Relaxed structures: In3Al2P5

Films of In3Al2P5 with (100) faces were cut to different thicknesses. Each has the bulk's composition, and bare surfaces. Indices refer to the conventional cell of the ordered crystal (C2). On the cubic axes of the simpler crystal in which Al and In aren't told apart, (100) is of the type {310}. The in-plane lattice was held at the bulk's, and all atoms relaxed.

In3Al2P5 (C2), relaxed in PBEsol (GPAW):
{"group": "C2", "cell": {"a": 12.736, "b": 5.707, "c": 9.007, "beta": 134.91}, "sites": [["Al", "4c", 0.199, 0.2007, 0.0958], ["In", "2b", 0, 0.1997, 0.5], ["In", "4c", 0.0956, 0.6999, 0.2926], ["P", "2a", 0, 0.9806, 0], ["P", "4c", 0.1152, 0.4499, 0.8182], ["P", "4c", 0.2055, 0.9343, 0.6142]]}

The (100) surface of In3Al2P5 (C2), 4.5 Å film, relaxed in r2SCAN (VASP):
10
Lattice="9.0304 0 0 0 5.7272 0 0 0 16.7127" pbc="T T F"
P 7.716 3 6.362
P 2.046 5.2 7.251
In 6.935 1.197 7.802
Al 6.069 3.879 7.771
P 4.507 2.339 8.356
In 9.022 4.043 8.356
In 2.078 1.197 8.91
Al 2.944 3.879 8.941
P 6.967 5.2 9.462
P 1.297 3 10.351

The (100) surface of In3Al2P5 (C2), 4.5 Å film, relaxed in PBEsol (GPAW):
10
Lattice="9.0066 0 0 0 5.7074 0 0 0 16.7127" pbc="T T F"
P 7.624 3.083 6.384
P 1.976 5.284 7.216
In 6.883 1.12 7.626
Al 6.045 3.822 7.97
P 4.495 2.157 8.356
In 8.998 4.042 8.356
Al 2.945 3.822 8.742
In 2.106 1.12 9.086
P 7.014 5.284 9.496
P 1.366 3.083 10.329

The (100) surface of In3Al2P5 (C2), 4.5 Å film, relaxed in HSE06 (VASP):
10
Lattice="9.0268 0 0 0 5.7232 0 0 0 16.7127" pbc="T T F"
P 7.734 2.954 6.374
P 2.069 5.147 7.255
Al 6.061 3.9 7.694
In 6.934 1.237 7.912
P 4.505 2.386 8.356
In 9.018 4.048 8.356
In 2.075 1.237 8.8
Al 2.949 3.9 9.019
P 6.94 5.147 9.458
P 1.276 2.954 10.338

The (100) surface of In3Al2P5 (C2), 9.0 Å film, relaxed in r2SCAN (VASP):
20
Lattice="9.0304 0 0 0 5.7272 0 0 0 21.2253" pbc="T T F"
P 0.035 1.972 6.601
P 1.346 0.258 7.247
In 6.985 1.359 7.846
P 4.76 2.644 8.018
Al 3.038 4.339 8.208
In 0.259 3.876 8.399
In 2.66 1.468 9.131
P 7.324 5.177 9.487
Al 5.494 3.765 9.973
P 3.662 5.208 10.485
P 0.828 2.345 10.74
Al 8.026 0.902 11.253
P 6.196 2.313 11.738
In 1.829 4.332 12.094
In 4.231 1.013 12.827
Al 1.451 1.475 13.017
P 8.759 5.508 13.207
In 6.535 4.223 13.38
P 3.143 3.122 13.978
P 4.454 4.836 14.625

The (100) surface of In3Al2P5 (C2), 9.0 Å film, relaxed in PBEsol (GPAW):
20
Lattice="9.0066 0 0 0 5.7074 0 0 0 21.2253" pbc="T T F"
P 0.043 1.977 6.641
P 1.324 0.245 7.282
In 6.974 1.384 7.899
P 4.73 2.628 7.995
Al 3.01 4.335 8.205
In 0.225 3.854 8.46
In 2.68 1.454 9.142
P 7.28 5.154 9.496
Al 5.453 3.731 9.971
P 3.641 5.202 10.529
P 0.836 2.349 10.697
Al 8.031 0.877 11.254
P 6.204 2.3 11.729
In 1.798 4.307 12.083
In 4.252 1 12.765
Al 1.468 1.482 13.02
P 8.754 5.482 13.231
In 6.51 4.238 13.327
P 3.154 3.099 13.944
P 4.435 4.831 14.585

The (100) surface of In3Al2P5 (C2), 9.0 Å film, relaxed in HSE06 (VASP):
20
Lattice="9.0268 0 0 0 5.7232 0 0 0 21.2253" pbc="T T F"
P 9.018 1.997 6.611
P 1.301 0.285 7.261
In 6.965 1.359 7.867
P 4.743 2.624 8.042
Al 3.015 4.319 8.187
In 0.231 3.891 8.393
In 2.648 1.434 9.147
P 7.299 5.171 9.485
Al 5.474 3.754 9.987
P 3.657 5.212 10.515
P 0.83 2.351 10.71
Al 8.04 0.892 11.239
P 6.216 2.309 11.74
In 1.839 4.296 12.078
In 4.257 1.03 12.833
Al 1.473 1.458 13.038
P 8.771 5.485 13.184
In 6.55 4.22 13.358
P 3.186 3.147 13.964
P 4.496 4.859 14.615

The (100) surface of In3Al2P5 (C2), 13.5 Å film, relaxed in r2SCAN (VASP):
30
Lattice="9.0304 0 0 0 5.7272 0 0 0 25.738" pbc="T T F"
P 8.73 2.054 6.501
P 1.139 0.382 7.061
Al 2.841 4.278 7.217
In 6.721 1.423 7.834
P 4.564 2.706 8.216
In 0.082 3.962 8.278
In 2.664 1.107 9.128
P 7.203 5.271 9.442
Al 5.382 3.903 10.12
P 0.815 2.46 10.251
P 3.657 5.29 10.954
Al 8.101 1.076 11.074
P 6.319 2.497 11.8
In 1.776 3.953 12.037
In 4.498 1.051 12.869
P 9.013 5.567 12.869
In 7.22 3.953 13.701
P 2.677 2.497 13.938
Al 0.895 1.076 14.664
P 5.339 5.29 14.784
P 8.18 2.46 15.487
Al 3.614 3.903 15.618
P 1.793 5.271 16.296
In 6.332 1.107 16.61
P 4.431 2.706 17.522
In 8.914 3.962 17.46
In 2.275 1.423 17.904
Al 6.155 4.278 18.521
P 7.857 0.382 18.677
P 0.266 2.054 19.237

The (100) surface of In3Al2P5 (C2), 13.5 Å film, relaxed in PBEsol (GPAW):
30
Lattice="9.0066 0 0 0 5.7074 0 0 0 25.738" pbc="T T F"
P 8.757 2.067 6.531
P 1.145 0.37 7.117
Al 2.789 4.212 7.285
In 6.75 1.446 7.869
P 4.561 2.68 8.196
In 0.069 3.956 8.331
In 2.667 1.115 9.144
P 7.174 5.251 9.453
Al 5.346 3.881 10.113
P 0.825 2.456 10.269
P 3.636 5.282 10.958
Al 8.077 1.075 11.08
P 6.293 2.492 11.806
In 1.775 3.945 12.049
In 4.486 1.044 12.869
P 8.989 5.54 12.869
In 7.197 3.945 13.69
P 2.679 2.492 13.932
Al 0.895 1.075 14.658
P 5.336 5.282 14.78
P 8.147 2.456 15.469
Al 3.626 3.881 15.625
P 1.798 5.251 16.285
In 6.305 1.115 16.594
In 8.903 3.956 17.407
P 4.411 2.68 17.542
In 2.222 1.446 17.87
Al 6.183 4.212 18.453
P 7.828 0.37 18.621
P 0.215 2.067 19.207

The (100) surface of In3Al2P5 (C2), 18.1 Å film, relaxed in r2SCAN (VASP):
40
Lattice="9.0304 0 0 0 5.7272 0 0 0 30.2507" pbc="T T F"
P 8.738 2.067 6.494
P 1.146 0.384 7.049
Al 2.836 4.26 7.191
In 6.732 1.442 7.832
P 4.578 2.727 8.219
In 0.081 3.973 8.273
In 2.661 1.13 9.107
P 7.213 5.292 9.442
Al 5.394 3.928 10.121
P 0.816 2.471 10.248
P 3.649 5.313 10.925
Al 8.108 1.084 11.085
P 6.34 2.521 11.804
In 1.767 3.984 12.02
In 4.488 1.09 12.821
P 9.012 5.582 12.895
In 7.233 3.946 13.736
P 2.669 2.529 13.914
Al 0.914 1.113 14.676
P 5.304 5.3 14.699
P 8.199 2.437 15.552
Al 3.558 3.976 15.574
P 1.803 5.392 16.337
In 6.27 1.083 16.515
P 4.491 2.718 17.355
In 9.015 3.954 17.429
In 2.705 1.121 18.231
P 7.162 5.385 18.447
Al 5.394 3.947 19.166
P 0.823 2.449 19.326
P 3.656 5.334 20.003
Al 8.109 1.065 20.13
P 6.29 2.429 20.809
In 1.811 3.994 21.144
In 4.391 1.109 21.978
P 8.925 5.591 22.032
In 6.771 4.306 22.419
Al 1.636 1.396 23.059
P 3.327 3.248 23.202
P 4.764 4.931 23.756

The (100) surface of In3Al2P5 (C2), 18.1 Å film, relaxed in PBEsol (GPAW):
40
Lattice="9.0066 0 0 0 5.7074 0 0 0 30.2507" pbc="T T F"
P 8.762 2.078 6.527
P 1.146 0.372 7.109
Al 2.778 4.193 7.269
In 6.758 1.465 7.873
P 4.573 2.704 8.206
In 0.063 3.964 8.331
In 2.663 1.138 9.124
P 7.181 5.273 9.459
Al 5.357 3.907 10.123
P 0.822 2.464 10.269
P 3.623 5.303 10.934
Al 8.083 1.078 11.099
P 6.317 2.519 11.815
In 1.758 3.977 12.034
In 4.477 1.086 12.821
P 8.98 5.553 12.909
In 7.207 3.931 13.742
P 2.667 2.52 13.905
Al 0.911 1.111 14.681
P 5.295 5.292 14.695
P 8.172 2.438 15.556
Al 3.549 3.965 15.57
P 1.793 5.373 16.346
In 6.26 1.077 16.509
P 4.487 2.699 17.341
In 8.99 3.939 17.43
In 2.702 1.124 18.217
P 7.15 5.372 18.436
Al 5.384 3.931 19.152
P 0.837 2.45 19.317
P 3.639 5.317 19.981
Al 8.11 1.053 20.128
P 6.286 2.42 20.792
In 1.797 3.992 21.126
In 4.397 1.11 21.92
P 8.894 5.558 22.044
In 6.709 4.319 22.378
Al 1.682 1.339 22.982
P 3.314 3.226 23.142
P 4.705 4.931 23.724
